Computed properties of Ba2ScBiHf2O9 (Cmmm)

Ba2ScBiHf2O9 was modelled from Ba2ScBiTi2O9 (Cmmm) by replacing Ti by Hf.

We optimised the atoms and lattice with plane-wave HSE06 in VASP, keeping the symmetry. For comparison we relaxed it with r2SCAN (VASP), the machine-learned potential SevenNet-0+D3(BJ) and PBEsol (VASP).

Computing times, on virtual CPUs of a shared Intel Xeon server
Method | k-points | One run
HSE06 (VASP) | 2×2×3 | 9.3 min on 16 CPUs
PBEsol (VASP) | 5×5×7 | 3.7 min on 4 CPUs
r2SCAN (VASP) | 5×5×7 | 3.5 min on 12 CPUs
mTASK (VASP) | 5×5×7 | 6.3 min on 4 CPUs
SevenNet-0+D3(BJ) | n/a | under 1 s on 1 CPU
One run is the wall time to compute the 15-atom cell from scratch, at fixed geometry with those k-points, plus any analysis of its bands, orbitals and charges, which differs between methods. Semilocal runs correct the energies, forces and stresses of HSE06 (VASP) for a coarse k-mesh, and a single run's time leaves them out.

A machine-learned potential finds that this structure, once disturbed, distorts and gains at least 88 meV per atom. Spin-orbit coupling is left out of the properties listed below, though the crystal holds Bi. The HSE06 k-mesh is coarse, which can put its gap about 0.1 eV off.

data_Ba2ScBiHf2O9
_symmetry_space_group_name_H-M 'Cmmm'
_symmetry_Int_Tables_number 65
_cell_length_a 5.86
_cell_length_b 17.414
_cell_length_c 4.118
_cell_angle_alpha 90
_cell_angle_beta 90
_cell_angle_gamma 90
loop_
_atom_site_label
_atom_site_fract_x
_atom_site_fract_y
_atom_site_fract_z
O1 0 0.5 0
O2 0.25 0.25 0.5
O3 0 0.1575 0
O4 0.2384 0.0804 0.5
Sc1 0 0.5 0.5
Hf1 0 0.1655 0.5
Ba1 0 0.3401 0
Bi1 0 0 0

Method | Band gap (eV) | Formation energy (eV/atom) | Volume per atom (Å³) | Harmonic-mean electron mass (m_e)
HSE06 | 3.29 | −3.067 | 14.01 | n/a
r2SCAN | 2.48 | −3.251 | 14.10 | 0.656
SevenNet-0+D3(BJ) | n/a | −3.068 | 14.23 | n/a
PBEsol | 2.15 | −3.064 | 13.91 | 0.652

In HSE06 the gap is indirect; the conduction edge is mainly Bi p.

At 0 K, SevenNet-0+D3(BJ) finds it unstable, with imaginary vibration at the zone centre (down to 211i cm⁻¹).